Relaxed structures from a DFT study of interstitial P in GeAsSe (Pnna)

They can include metastable forms and reference structures, such as a clean host or a free molecule. Learned potentials proposed many of the starting structures, and made any amorphous part.

A periodic cell (As16Ge16PSe16, charge +3), relaxed in r2SCAN+rVV10:
49
Lattice="10.1717 0 0 0 10.1885 0 0 0 11.9088" pbc="T T T"
P 3.822 10.119 0.363
Se 5.681 8.442 1.245
Se 7.311 1.544 1.303
Se 1.896 1.807 1.339
Se 0.325 8.624 1.26
As 4.737 4.188 1.519
As 2.965 5.886 1.464
As 9.794 4.171 1.605
As 8.044 5.95 1.578
Ge 1.164 0.025 2.784
Ge 6.435 10.159 2.807
Ge 4.017 7.57 2.892
Ge 8.643 2.542 3.028
Ge 3.591 2.579 2.957
Ge 9.166 7.618 2.979
Ge 1.31 5.089 3.155
Ge 6.359 5.08 3.163
As 4.668 0.838 4.298
As 2.917 9.284 4.255
As 8.031 9.254 4.433
As 9.738 0.865 4.452
Se 0.448 6.714 4.63
Se 5.414 6.71 4.598
Se 2.264 3.533 4.663
Se 7.215 3.493 4.674
Se 7.911 6.618 7.223
Se 9.838 3.548 7.251
As 2.095 0.933 7.435
Se 2.986 6.794 7.441
As 5.555 9.321 7.405
As 7.287 0.907 7.487
Se 4.628 3.372 7.487
As 0.364 9.341 7.469
Ge 8.873 5.096 8.734
Ge 3.83 0.023 8.891
Ge 1.022 2.582 8.95
Ge 6.31 2.594 8.947
Ge 3.796 5.098 8.918
Ge 1.311 7.61 8.875
Ge 6.582 7.641 8.906
Ge 8.906 0.014 9.107
As 2.054 4.269 10.442
As 0.319 5.999 10.408
As 5.508 5.999 10.415
As 7.243 4.269 10.456
Se 3.19 8.573 10.55
Se 4.497 1.563 10.647
Se 9.777 1.613 10.596
Se 8.012 8.588 10.556

A periodic cell (As16Ge16PSe16, charge +3), relaxed in r2SCAN+rVV10:
49
Lattice="10.1717 0 0 0 10.1885 0 0 0 11.9088" pbc="T T T"
P 1.2 5.614 0.216
Se 5.607 8.502 1.239
Se 7.233 1.589 1.254
Se 0.325 8.595 1.301
Se 2.142 1.59 1.366
As 8.091 5.963 1.527
As 4.837 3.974 1.577
As 9.911 4.296 1.711
As 3.127 5.719 1.759
Ge 1.31 10.113 2.815
Ge 6.394 10.15 2.761
Ge 8.735 2.363 2.928
Ge 4.186 7.64 2.916
Ge 3.604 2.435 3.04
Ge 9.147 7.618 2.999
Ge 6.463 4.999 3.126
Ge 1.376 5.067 3.415
As 4.716 0.758 4.413
As 9.801 0.772 4.437
As 2.981 9.185 4.387
As 8.002 9.255 4.413
Se 7.48 3.477 4.611
Se 5.455 6.544 4.605
Se 0.386 6.727 4.726
Se 2.27 3.405 4.779
Se 7.672 6.572 7.093
Se 2.955 6.743 7.172
Se 9.784 3.415 7.268
Se 4.672 3.49 7.386
As 0.425 9.547 7.381
As 2.236 1.044 7.567
As 7.19 0.96 7.573
As 5.464 9.362 7.553
Ge 8.592 4.997 8.539
Ge 3.922 5.256 8.716
Ge 1.508 7.835 8.716
Ge 6.558 7.655 8.922
Ge 0.933 2.506 9.032
Ge 8.903 0.049 9.093
Ge 6.062 2.538 9.096
Ge 3.809 0.021 9.193
As 0.131 6.183 9.877
As 1.915 4.521 10.103
As 7.179 4.277 10.425
As 5.453 6.043 10.434
Se 8.158 8.478 10.486
Se 2.78 8.581 10.57
Se 4.655 1.576 10.747
Se 9.743 1.589 10.71

A periodic cell (As16Ge16PSe16, charge -2, atomic moments summing to 0.6 μB), relaxed in r2SCAN+rVV10:
49
Lattice="10.1717 0 0 0 10.1885 0 0 0 11.9088" pbc="T T T"
Se 4.169 9.9 0.976
Se 1.855 1.823 1.389
Se 0.338 8.607 1.376
Se 7.264 1.481 1.505
As 4.757 4.223 1.547
As 9.816 4.174 1.603
As 3.032 5.973 1.562
P 5.723 8.437 1.634
As 8.053 5.999 1.671
Ge 1.348 10.182 2.837
Ge 3.692 2.429 2.948
Ge 8.758 2.488 3.045
Ge 1.373 5.046 3.149
Ge 4.165 7.561 3.088
Ge 9.175 7.649 3.105
Ge 6.456 10.063 3.106
Ge 6.382 5.043 3.219
As 9.927 0.914 4.514
As 2.972 9.235 4.462
As 4.708 0.781 4.63
Se 2.326 3.52 4.654
Se 7.361 3.483 4.704
Se 0.461 6.616 4.673
As 8.22 9.314 4.651
Se 5.392 6.459 4.826
Se 4.813 3.621 7.184
Se 2.928 6.609 7.241
Se 9.826 3.484 7.291
Se 7.984 6.66 7.344
As 0.366 9.27 7.449
As 5.518 9.341 7.405
As 2.126 0.857 7.463
As 7.267 0.887 7.463
Ge 3.859 5.079 8.786
Ge 8.895 5.058 8.798
Ge 1.066 2.512 8.946
Ge 6.142 2.575 8.853
Ge 1.499 7.617 8.863
Ge 6.526 7.654 8.997
Ge 3.821 10.167 9.028
Ge 8.892 10.161 9.095
As 0.408 5.97 10.335
As 2.137 4.218 10.364
As 7.232 4.166 10.392
As 5.499 5.901 10.446
Se 4.712 1.629 10.485
Se 2.87 8.598 10.544
Se 9.814 1.558 10.604
Se 8.028 8.597 10.633

A periodic cell (As16Ge16PSe16, atomic moments summing to 0.6 μB), relaxed in r2SCAN+rVV10:
49
Lattice="10.1717 0 0 0 10.1885 0 0 0 11.9088" pbc="T T T"
Se 5.338 8.608 1.132
Se 2.155 1.57 1.347
Se 7.231 1.673 1.258
Se 0.444 8.517 1.285
As 4.731 4.135 1.548
As 8.114 5.828 1.49
As 2.982 5.853 1.5
As 9.844 4.085 1.557
Ge 6.282 10.177 2.602
Ge 1.273 10.13 2.809
Ge 9.195 7.508 2.897
Ge 4.031 7.606 2.87
Ge 3.61 2.491 3.001
Ge 8.67 2.48 2.993
Ge 1.34 5 3.12
Ge 6.405 5.048 3.116
As 7.933 9.193 4.166
As 9.701 0.741 4.389
As 4.722 0.789 4.364
As 2.958 9.231 4.386
Se 5.492 6.708 4.535
Se 0.409 6.567 4.596
Se 2.252 3.477 4.682
Se 7.286 3.488 4.657
Se 8.602 8.012 6.637
Se 9.782 3.451 7.366
P 7.416 6.281 7.388
Se 2.977 6.641 7.374
Se 4.722 3.476 7.463
As 7.199 0.842 7.608
As 0.582 9.482 7.602
As 2.31 1.078 7.69
As 5.439 9.29 7.678
Ge 8.813 5.078 8.788
Ge 3.777 5.061 8.952
Ge 1.532 7.683 8.957
Ge 6.174 2.512 9.114
Ge 1 2.586 9.098
Ge 6.446 7.542 9.089
Ge 8.923 10.173 9.145
Ge 3.841 0.037 9.297
As 0.281 6.08 10.336
As 7.256 4.215 10.509
As 1.996 4.324 10.501
As 5.421 5.9 10.593
Se 8.098 8.463 10.56
Se 9.766 1.557 10.713
Se 2.86 8.609 10.703
Se 4.762 1.593 10.805

A periodic cell (As16Ge16PSe16, atomic moments summing to 0.6 μB), relaxed in r2SCAN+rVV10:
49
Lattice="10.1717 0 0 0 10.1885 0 0 0 11.9088" pbc="T T T"
Se 5.384 8.801 1.01
Se 0.379 8.618 1.131
Se 2.156 1.643 1.28
Se 7.272 1.694 1.31
As 8.118 5.818 1.403
As 3.031 5.895 1.438
As 4.758 4.141 1.526
As 9.883 4.127 1.522
Ge 6.326 0.022 2.666
Ge 4.104 7.711 2.684
Ge 1.277 10.156 2.699
Ge 9.139 7.61 2.756
Ge 3.599 2.517 2.959
Ge 8.727 2.536 3.003
Ge 1.34 5.118 3.084
Ge 6.458 5.054 3.06
P 5.822 7.04 4.08
As 7.984 9.218 4.226
As 9.78 0.784 4.342
As 2.932 9.213 4.271
As 4.673 0.81 4.352
Se 0.364 6.744 4.49
Se 2.232 3.559 4.616
Se 7.352 3.577 4.664
Se 4.777 6.845 5.942
Se 4.628 3.398 7.292
Se 2.311 6.241 7.289
Se 8.136 6.646 7.256
Se 9.796 3.432 7.39
As 5.623 9.439 7.396
As 2.125 0.874 7.524
As 7.356 1.018 7.525
As 0.388 9.287 7.51
Ge 3.68 4.998 8.761
Ge 8.896 5.068 8.844
Ge 6.628 7.68 8.783
Ge 6.115 2.571 8.959
Ge 1.367 7.605 9.01
Ge 3.868 10.169 9.016
Ge 8.927 0.018 9.135
Ge 1.065 2.503 9.058
As 5.395 6.073 10.185
As 7.099 4.316 10.37
As 2.128 4.188 10.507
As 0.358 5.921 10.5
Se 3.029 8.488 10.458
Se 7.968 8.585 10.541
Se 4.73 1.534 10.589
Se 9.825 1.532 10.7

A periodic cell (As16Ge16PSe16, charge +2, atomic moments summing to 0.5 μB), relaxed in r2SCAN+rVV10:
49
Lattice="10.1717 0 0 0 10.1885 0 0 0 11.9088" pbc="T T T"
P 7.169 6.29 0.082
Se 2.031 1.563 1.317
Se 0.32 8.45 1.3
Se 5.532 8.425 1.291
Se 7.314 1.481 1.352
As 2.971 5.813 1.546
As 4.723 4.091 1.586
As 9.899 3.955 1.665
As 8.131 5.614 2.063
Ge 1.236 10.063 2.783
Ge 6.39 10.06 2.805
Ge 3.565 2.398 2.953
Ge 4.065 7.483 2.961
Ge 8.684 2.356 3.09
Ge 9.195 7.58 3.085
Ge 1.361 4.966 3.236
Ge 6.202 4.82 3.408
As 2.922 9.159 4.341
As 4.66 0.721 4.361
As 9.79 0.695 4.487
As 7.983 9.181 4.481
Se 2.295 3.391 4.708
Se 0.419 6.565 4.707
Se 5.412 6.588 4.724
Se 7.261 3.263 4.801
Se 2.769 6.73 7.141
Se 8.059 6.836 7.164
Se 4.824 3.547 7.289
Se 9.829 3.591 7.263
As 2.215 1.011 7.528
As 7.325 1.115 7.536
As 0.477 9.444 7.502
As 5.556 9.567 7.452
Ge 3.69 5.151 8.588
Ge 9.011 5.288 8.661
Ge 6.647 7.857 8.794
Ge 1.536 7.748 8.923
Ge 1.066 2.656 8.953
Ge 3.868 0.129 9.127
Ge 8.97 0.148 9.092
Ge 6.13 2.622 9.066
As 5.343 6.221 10.08
As 7.188 4.592 10.207
As 2.163 4.343 10.341
As 0.425 6.082 10.354
Se 3.063 8.602 10.546
Se 8.078 8.675 10.525
Se 9.814 1.732 10.616
Se 4.711 1.693 10.709

A periodic cell (As16Ge16PSe16, charge +2, atomic moments summing to 0.6 μB), relaxed in r2SCAN+rVV10:
49
Lattice="10.1717 0 0 0 10.1885 0 0 0 11.9088" pbc="T T T"
P 0.038 1.319 0.723
Se 2.37 1.129 1.193
Se 5.477 8.528 1.333
Se 7.181 1.651 1.381
Se 0.435 8.344 1.418
As 4.686 4.164 1.567
As 9.733 4.193 1.626
As 2.963 5.92 1.571
As 7.963 5.919 1.591
Ge 6.365 10.131 2.82
Ge 1.327 9.933 2.932
Ge 3.572 2.504 2.968
Ge 4.087 7.562 3.018
Ge 8.643 2.546 3.078
Ge 9.07 7.522 3.068
Ge 6.332 5.013 3.222
Ge 1.272 5.085 3.171
As 9.797 0.825 4.42
As 4.688 0.86 4.402
As 8.023 9.276 4.425
As 3.014 9.193 4.513
Se 2.083 3.355 4.568
Se 0.324 6.577 4.733
Se 5.446 6.607 4.708
Se 7.262 3.479 4.758
Se 9.88 3.541 7.301
Se 4.704 3.565 7.304
Se 2.9 6.729 7.257
Se 8.053 6.762 7.286
As 2.259 0.941 7.54
As 7.281 0.984 7.537
As 0.473 9.405 7.516
As 5.556 9.388 7.508
Ge 3.868 5.215 8.776
Ge 8.941 5.164 8.77
Ge 1.285 2.735 8.871
Ge 1.53 7.704 8.938
Ge 6.143 2.647 8.964
Ge 6.664 7.741 8.951
Ge 3.906 0.038 9.149
Ge 8.943 0.034 9.089
As 7.227 4.348 10.369
As 2.201 4.376 10.426
As 0.41 6.056 10.376
As 5.521 6.098 10.363
Se 9.69 1.936 10.476
Se 4.779 1.647 10.641
Se 2.964 8.622 10.602
Se 8.067 8.707 10.643

A periodic cell (As16Ge16PSe16, charge +2, atomic moments summing to 0.5 μB), relaxed in r2SCAN+rVV10:
49
Lattice="10.1717 0 0 0 10.1885 0 0 0 11.9088" pbc="T T T"
P 3.751 9.74 0.587
Se 7.293 1.497 1.3
Se 1.851 1.764 1.321
Se 5.615 8.327 1.323
Se 0.278 8.586 1.265
As 4.709 4.168 1.523
As 2.942 5.875 1.491
As 9.75 4.143 1.592
As 8.001 5.91 1.598
Ge 6.401 10.132 2.814
Ge 1.136 10.183 2.775
Ge 3.53 2.532 2.909
Ge 8.633 2.486 3.022
Ge 3.976 7.481 3.019
Ge 9.133 7.58 2.987
Ge 1.27 5.04 3.143
Ge 6.327 5.025 3.193
As 4.627 0.822 4.285
As 2.875 9.269 4.288
As 8.005 9.223 4.436
As 9.723 0.823 4.468
Se 2.228 3.486 4.644
Se 0.435 6.676 4.625
Se 7.214 3.432 4.678
Se 5.391 6.607 4.691
Se 9.913 3.588 7.237
Se 8.016 6.709 7.204
Se 4.665 3.567 7.282
As 7.279 0.983 7.44
Se 2.937 6.861 7.427
As 5.549 9.395 7.41
As 2.175 0.97 7.513
As 0.413 9.409 7.528
Ge 8.923 5.139 8.704
Ge 3.816 5.145 8.83
Ge 6.173 2.643 8.878
Ge 1.341 7.676 8.948
Ge 6.617 7.694 8.855
Ge 3.925 0.123 9.006
Ge 1.065 2.627 8.967
Ge 8.876 0.105 9.086
As 7.261 4.281 10.329
As 5.551 6.025 10.33
As 2.12 4.307 10.428
As 0.348 6.007 10.411
Se 3.299 8.539 10.55
Se 7.996 8.66 10.537
Se 4.74 1.684 10.582
Se 9.755 1.696 10.586

A periodic cell (As16Ge16PSe16, charge +3), relaxed in HSE06:
49
Lattice="10.1717 0 0 0 10.1885 0 0 0 11.9088" pbc="T T T"
Se 5.531 8.528 1.211
Se 7.36 1.565 1.332
Se 0.508 8.495 1.306
Se 2.118 1.632 1.366
As 4.759 4.146 1.473
As 3.025 5.877 1.545
As 10.103 3.91 1.685
As 8.397 5.655 1.86
Ge 6.436 10.093 2.716
Ge 1.343 10.13 2.812
Ge 3.697 2.473 2.935
Ge 4.135 7.596 2.883
Ge 8.763 2.384 3.049
Ge 9.342 7.602 3.016
Ge 6.306 4.949 3.164
Ge 1.487 4.997 3.258
As 4.777 0.78 4.317
As 3.037 9.23 4.347
As 9.816 0.696 4.447
As 8.041 9.174 4.352
Se 5.591 6.685 4.54
Se 7.383 3.502 4.645
Se 2.493 3.473 4.707
Se 0.498 6.596 4.681
Se 9.982 3.541 7.07
Se 8.105 6.951 7.195
Se 4.745 3.588 7.338
Se 2.755 6.682 7.33
As 7.176 0.977 7.411
As 0.399 9.377 7.525
As 5.409 9.417 7.452
As 2.161 0.916 7.56
Ge 8.909 5.117 8.385
Ge 3.743 5.149 8.8
Ge 6.568 7.775 8.824
Ge 1.021 2.61 8.91
Ge 8.86 0.164 9.015
Ge 6.04 2.47 8.959
Ge 1.476 7.759 9.015
Ge 3.787 0.023 9.17
P 0.338 5.875 10.001
As 7.245 4.403 10.06
As 5.494 6.097 10.252
As 2.039 4.286 10.418
Se 9.646 1.805 10.5
Se 7.764 8.94 10.562
Se 4.632 1.66 10.668
Se 2.972 8.557 10.659
As 8.475 6.254 11.355

A periodic cell (As16Ge16PSe16, charge +2, net moment 1 μB), relaxed in HSE06:
49
Lattice="10.1717 0 0 0 10.1885 0 0 0 11.9088" pbc="T T T"
Se 2.091 1.553 1.323
Se 0.402 8.401 1.34
Se 5.549 8.474 1.25
Se 7.334 1.528 1.354
As 4.744 4.107 1.512
As 3.006 5.835 1.538
As 9.963 3.994 1.703
As 8.242 5.7 1.856
Ge 1.29 10.091 2.791
Ge 6.417 10.065 2.753
Ge 3.63 2.421 2.908
Ge 4.113 7.542 2.894
Ge 8.721 2.388 3.067
Ge 9.258 7.527 3.109
Ge 6.281 4.904 3.228
Ge 1.429 4.992 3.243
As 4.73 0.76 4.319
As 3.002 9.202 4.32
As 9.802 0.7 4.448
As 8.024 9.181 4.409
Se 5.506 6.628 4.595
Se 2.396 3.416 4.669
Se 7.31 3.407 4.701
Se 0.541 6.605 4.715
Se 9.937 3.546 7.112
Se 8.127 6.887 7.232
Se 4.717 3.566 7.271
Se 2.898 6.742 7.28
As 7.182 1.012 7.395
As 5.441 9.417 7.427
As 2.19 0.926 7.507
As 0.428 9.382 7.479
Ge 8.894 5.087 8.521
Ge 3.833 5.167 8.749
Ge 6.564 7.739 8.8
Ge 1.074 2.625 8.877
Ge 6.113 2.601 8.923
Ge 1.542 7.755 8.929
Ge 8.894 0.199 8.957
Ge 3.82 0.045 9.124
P 0.432 5.918 9.954
As 7.287 4.355 10.24
As 5.545 6.07 10.275
As 2.111 4.32 10.354
Se 9.738 1.766 10.486
Se 7.72 9.016 10.497
Se 4.68 1.688 10.586
Se 2.955 8.605 10.615
As 8.786 6.709 11.447

A periodic cell (As16Ge16PSe16, charge +1), relaxed in HSE06:
49
Lattice="10.1717 0 0 0 10.1885 0 0 0 11.9088" pbc="T T T"
Se 7.282 1.693 1.233
Se 0.468 8.655 1.232
Se 2.187 1.654 1.328
Se 5.624 8.646 1.296
As 8.063 6.096 1.445
As 3.131 6.02 1.5
As 4.797 4.226 1.559
As 9.922 4.501 1.647
Ge 6.425 0.114 2.769
Ge 8.81 2.545 2.807
Ge 1.375 10.187 2.778
Ge 4.203 7.7 2.93
Ge 9.184 7.762 2.862
Ge 3.607 2.616 2.965
Ge 6.473 5.145 3.108
Ge 1.513 5.312 3.192
As 9.863 0.936 4.322
As 8.104 9.401 4.332
As 4.722 0.939 4.354
As 3.04 9.32 4.361
Se 7.607 3.648 4.521
Se 2.215 3.612 4.622
Se 5.557 6.709 4.602
Se 0.401 6.836 4.571
Se 7.909 6.641 7.174
As 7.16 0.914 7.309
Se 4.519 3.472 7.332
As 5.391 9.346 7.282
As 2.056 0.844 7.516
Se 10.015 3.738 7.547
Se 2.552 6.444 7.488
As 0.378 9.213 7.502
Ge 6.396 7.627 8.7
Ge 6.104 2.539 8.828
Ge 3.642 4.962 8.945
Ge 8.775 5.261 8.873
Ge 8.772 10.163 8.906
Ge 3.813 10.153 8.996
Ge 1.041 2.383 9.105
Ge 1.378 7.68 9.129
As 7.081 4.241 10.313
As 5.396 6.02 10.272
Se 7.642 8.735 10.381
Se 4.86 1.433 10.508
Se 9.606 1.43 10.539
As 9.892 6.608 10.615
Se 2.989 8.606 10.575
As 2.443 3.619 10.701
P 0.298 4.44 11.239

A periodic cell (As16Ge16PSe16, net moment 1 μB), relaxed in HSE06:
49
Lattice="10.1717 0 0 0 10.1885 0 0 0 11.9088" pbc="T T T"
Se 1.666 2.773 0.727
P 2.905 1.037 1.408
Se 7.196 1.562 1.395
Se 0.496 8.469 1.4
Se 5.49 8.545 1.481
As 9.627 4.379 1.557
As 4.761 4.138 1.73
As 3.034 5.855 1.653
As 7.892 6.117 1.701
Ge 1.438 10.108 2.81
Ge 8.685 2.572 2.932
Ge 6.42 10.149 2.944
Ge 3.752 2.375 3.108
Ge 1.255 5.025 3.128
Ge 4.05 7.564 3.102
Ge 9.203 7.639 3.072
Ge 6.366 5.092 3.313
As 9.915 0.944 4.31
Se 2.067 3.293 4.519
As 2.966 9.217 4.536
As 8.192 9.369 4.452
As 4.792 0.761 4.625
Se 7.382 3.483 4.694
Se 0.411 6.59 4.691
Se 5.425 6.643 4.8
Se 4.758 3.446 7.23
Se 9.806 3.44 7.269
Se 8.005 6.63 7.272
Se 2.934 6.669 7.259
As 2.165 0.816 7.511
As 7.222 0.802 7.476
As 0.435 9.245 7.479
As 5.493 9.233 7.526
Ge 8.903 5.038 8.743
Ge 3.892 5.067 8.68
Ge 1.016 2.451 8.916
Ge 6.164 2.5 8.902
Ge 1.526 7.603 8.932
Ge 6.618 7.584 8.946
Ge 8.904 10.123 9.044
Ge 3.834 10.147 9.109
As 2.137 4.188 10.235
As 7.24 4.17 10.347
As 0.4 5.923 10.326
As 5.508 5.898 10.326
Se 9.782 1.495 10.562
Se 4.738 1.583 10.557
Se 8.075 8.52 10.558
Se 2.93 8.559 10.589

A periodic cell (As16Ge16PSe16, charge -1), relaxed in HSE06:
49
Lattice="10.1717 0 0 0 10.1885 0 0 0 11.9088" pbc="T T T"
Se 1.535 2.657 0.865
Se 7.176 1.538 1.393
Se 0.504 8.453 1.434
P 2.874 0.986 1.451
As 9.589 4.385 1.504
Se 5.417 8.575 1.504
As 4.724 4.095 1.741
As 3.026 5.833 1.662
As 7.853 6.134 1.667
Ge 8.72 2.554 2.882
Ge 1.464 10.058 2.884
Ge 6.391 10.152 2.97
Ge 3.708 2.339 3.13
Ge 1.225 4.962 3.084
Ge 4.032 7.538 3.143
Ge 9.179 7.613 3.064
Ge 6.369 5.062 3.28
As 9.91 0.934 4.318
As 8.187 9.359 4.446
Se 2.047 3.293 4.546
As 2.972 9.175 4.626
As 4.78 0.757 4.672
Se 7.42 3.472 4.657
Se 0.385 6.539 4.666
Se 5.462 6.612 4.791
Se 4.781 3.474 7.19
Se 2.971 6.769 7.171
Se 9.827 3.4 7.323
Se 8.038 6.637 7.267
As 7.236 0.838 7.48
As 2.176 0.859 7.527
As 5.527 9.25 7.515
As 0.431 9.304 7.458
Ge 3.838 5.108 8.601
Ge 8.918 5.037 8.745
Ge 6.145 2.53 8.889
Ge 1.531 7.622 8.856
Ge 6.643 7.601 8.933
Ge 1.091 2.499 8.995
Ge 3.85 10.148 9.088
Ge 8.925 10.181 9.057
As 7.222 4.202 10.333
As 2.233 4.262 10.281
As 0.448 5.941 10.27
As 5.487 5.919 10.261
Se 4.723 1.594 10.545
Se 2.926 8.553 10.545
Se 8.079 8.559 10.549
Se 9.876 1.472 10.623

A periodic cell (As16Ge16PSe16, charge -2, net moment 1 μB), relaxed in HSE06:
49
Lattice="10.1717 0 0 0 10.1885 0 0 0 11.9088" pbc="T T T"
Se 1.462 2.631 0.871
Se 7.148 1.521 1.402
As 9.54 4.439 1.365
P 2.809 0.981 1.493
Se 0.496 8.48 1.47
Se 5.361 8.597 1.501
As 3.029 5.835 1.629
As 7.821 6.191 1.599
As 4.709 4.077 1.729
Ge 8.799 2.53 2.841
Ge 1.179 4.942 2.975
Ge 1.418 10.065 2.974
Ge 6.379 10.145 2.982
Ge 3.684 2.34 3.143
Ge 4.019 7.52 3.144
Ge 9.152 7.602 3.059
Ge 6.394 5.049 3.224
As 9.855 0.866 4.453
Se 1.995 3.314 4.51
As 8.14 9.297 4.482
Se 7.444 3.482 4.612
Se 0.351 6.478 4.622
As 2.975 9.15 4.648
As 4.761 0.758 4.685
Se 5.475 6.577 4.755
Se 4.787 3.505 7.229
Se 2.957 6.792 7.208
Se 8.096 6.596 7.31
As 0.498 9.393 7.316
As 7.225 0.865 7.447
Se 9.869 3.456 7.358
As 2.241 0.919 7.493
As 5.547 9.243 7.515
Ge 3.827 5.145 8.639
Ge 8.975 0.002 8.938
Ge 6.149 2.53 8.904
Ge 8.971 5.036 8.857
Ge 1.437 7.646 8.89
Ge 6.684 7.602 8.932
Ge 1.14 2.511 8.998
Ge 3.855 10.135 9.083
As 2.28 4.23 10.343
As 5.5 5.956 10.284
As 7.204 4.204 10.362
As 0.478 5.871 10.44
Se 8.164 8.58 10.492
Se 4.766 1.549 10.563
Se 9.877 1.456 10.562
Se 2.947 8.556 10.551

A periodic cell (As16Ge16PSe16, charge -3), relaxed in HSE06:
49
Lattice="10.1717 0 0 0 10.1885 0 0 0 11.9088" pbc="T T T"
Se 1.446 2.614 0.863
As 9.516 4.466 1.157
Se 7.183 1.502 1.444
P 2.769 0.966 1.537
As 7.809 6.217 1.516
Se 0.488 8.527 1.484
Se 5.334 8.637 1.499
As 3.082 5.823 1.585
As 4.73 4.032 1.691
Ge 1.161 4.893 2.807
Ge 8.91 2.523 2.869
Ge 9.142 7.578 3.023
Ge 6.397 10.139 3.003
Ge 4.028 7.507 3.131
Ge 1.378 10.074 3.053
Ge 3.687 2.338 3.151
Ge 6.439 5.012 3.158
Se 1.964 3.338 4.449
Se 0.335 6.391 4.529
As 8.104 9.197 4.514
As 9.794 0.787 4.572
Se 7.407 3.462 4.606
As 4.756 0.752 4.69
Se 5.519 6.543 4.691
As 2.986 9.118 4.659
Se 3.046 6.888 7.178
As 0.548 9.468 7.211
Se 4.739 3.539 7.304
As 7.194 0.899 7.448
Se 9.908 3.559 7.436
Se 8.153 6.561 7.39
As 2.279 0.995 7.481
As 5.548 9.236 7.505
Ge 3.783 5.237 8.671
Ge 9.019 0.032 8.845
Ge 1.305 7.597 8.825
Ge 6.114 2.531 8.94
Ge 6.708 7.622 8.938
Ge 1.184 2.548 9.025
Ge 8.988 5.044 9.03
Ge 3.831 10.109 9.066
As 5.5 6.002 10.305
As 2.319 4.24 10.413
As 7.145 4.196 10.43
Se 8.225 8.629 10.443
Se 9.874 1.464 10.52
Se 2.86 8.557 10.499
Se 4.786 1.464 10.588
As 0.454 5.79 10.712

A periodic cell (As16Ge16PSe16, charge +3), relaxed in DD-RSH-CAM:
49
Lattice="10.1717 0 0 0 10.1885 0 0 0 11.9088" pbc="T T T"
Se 5.532 8.529 1.209
Se 7.358 1.565 1.33
Se 0.507 8.495 1.306
Se 2.117 1.632 1.364
As 4.761 4.145 1.467
As 3.024 5.879 1.536
As 10.107 3.905 1.68
As 8.4 5.652 1.861
Ge 6.435 10.093 2.716
Ge 1.343 10.13 2.812
Ge 3.697 2.474 2.936
Ge 4.137 7.596 2.883
Ge 9.344 7.602 3.021
Ge 8.759 2.383 3.051
Ge 6.305 4.949 3.165
Ge 1.489 4.998 3.258
As 4.778 0.782 4.325
As 3.035 9.228 4.354
As 8.039 9.173 4.361
As 9.816 0.697 4.455
Se 5.591 6.686 4.543
Se 7.381 3.501 4.649
Se 2.494 3.474 4.71
Se 0.501 6.595 4.685
Se 9.982 3.54 7.066
Se 8.106 6.95 7.192
Se 4.743 3.586 7.336
Se 2.755 6.681 7.327
As 7.175 0.98 7.402
As 5.408 9.416 7.444
As 0.398 9.377 7.518
As 2.163 0.917 7.552
Ge 8.911 5.117 8.384
Ge 3.743 5.148 8.798
Ge 6.571 7.776 8.823
Ge 1.021 2.611 8.908
Ge 8.859 0.167 9.014
Ge 6.039 2.471 8.959
Ge 1.477 7.759 9.013
Ge 3.786 0.022 9.17
P 0.339 5.874 10.005
As 7.245 4.403 10.064
As 5.493 6.098 10.257
As 2.04 4.285 10.424
Se 9.645 1.808 10.5
Se 7.763 8.944 10.562
Se 4.63 1.661 10.668
Se 2.971 8.555 10.659
As 8.475 6.255 11.357

A periodic cell (As16Ge16PSe16, charge +2, net moment 1 μB), relaxed in DD-RSH-CAM:
49
Lattice="10.1717 0 0 0 10.1885 0 0 0 11.9088" pbc="T T T"
Se 5.55 8.474 1.248
Se 2.089 1.553 1.321
Se 0.401 8.401 1.339
Se 7.331 1.528 1.353
As 4.745 4.106 1.504
As 3.006 5.838 1.529
As 9.967 3.989 1.697
As 8.246 5.698 1.855
Ge 1.289 10.091 2.792
Ge 6.416 10.065 2.753
Ge 3.628 2.421 2.908
Ge 4.115 7.543 2.894
Ge 8.718 2.388 3.068
Ge 9.261 7.527 3.114
Ge 6.28 4.903 3.228
Ge 1.431 4.992 3.242
As 4.73 0.762 4.326
As 3.001 9.201 4.327
As 8.022 9.18 4.416
As 9.802 0.701 4.456
Se 5.508 6.628 4.597
Se 2.397 3.417 4.671
Se 7.31 3.408 4.704
Se 0.543 6.603 4.719
Se 9.937 3.546 7.109
Se 8.128 6.887 7.231
Se 4.717 3.566 7.269
Se 2.899 6.742 7.278
As 7.181 1.014 7.388
As 5.44 9.415 7.418
As 2.191 0.925 7.5
As 0.426 9.38 7.473
Ge 8.896 5.087 8.521
Ge 3.834 5.166 8.748
Ge 6.566 7.741 8.8
Ge 1.075 2.626 8.875
Ge 6.112 2.601 8.924
Ge 1.542 7.754 8.929
Ge 8.893 0.201 8.957
Ge 3.82 0.044 9.124
P 0.433 5.918 9.96
As 7.29 4.354 10.245
As 5.546 6.07 10.28
As 2.112 4.319 10.36
Se 9.739 1.768 10.487
Se 7.715 9.023 10.499
Se 4.678 1.689 10.587
Se 2.955 8.603 10.616
As 8.78 6.711 11.447

A periodic cell (As16Ge16PSe16, charge +1), relaxed in DD-RSH-CAM:
49
Lattice="10.1717 0 0 0 10.1885 0 0 0 11.9088" pbc="T T T"
Se 7.282 1.694 1.234
Se 0.47 8.655 1.231
Se 2.181 1.654 1.328
Se 5.625 8.646 1.295
As 8.061 6.097 1.439
As 3.13 6.019 1.493
As 4.798 4.223 1.554
As 9.92 4.5 1.642
Ge 6.424 0.114 2.769
Ge 8.81 2.544 2.809
Ge 1.374 10.185 2.781
Ge 4.204 7.698 2.93
Ge 9.185 7.762 2.861
Ge 3.603 2.616 2.965
Ge 6.474 5.142 3.11
Ge 1.512 5.312 3.191
As 9.864 0.937 4.332
As 8.103 9.399 4.34
As 4.722 0.941 4.361
As 3.04 9.318 4.369
Se 7.609 3.648 4.525
Se 2.214 3.614 4.625
Se 5.558 6.708 4.604
Se 0.402 6.838 4.572
Se 7.91 6.639 7.172
As 7.16 0.916 7.301
Se 4.517 3.471 7.33
As 5.391 9.345 7.273
As 2.057 0.846 7.509
Se 10.014 3.738 7.545
Se 2.551 6.444 7.484
As 0.377 9.214 7.494
Ge 6.398 7.627 8.699
Ge 6.103 2.538 8.829
Ge 3.643 4.963 8.943
Ge 8.775 5.261 8.874
Ge 8.771 10.165 8.905
Ge 3.814 10.153 8.995
Ge 1.04 2.384 9.105
Ge 1.38 7.681 9.126
As 7.081 4.24 10.32
As 5.395 6.023 10.277
Se 7.643 8.735 10.381
Se 4.862 1.43 10.511
Se 9.606 1.43 10.541
As 9.892 6.612 10.619
Se 2.99 8.604 10.575
As 2.445 3.619 10.704
P 0.3 4.442 11.234
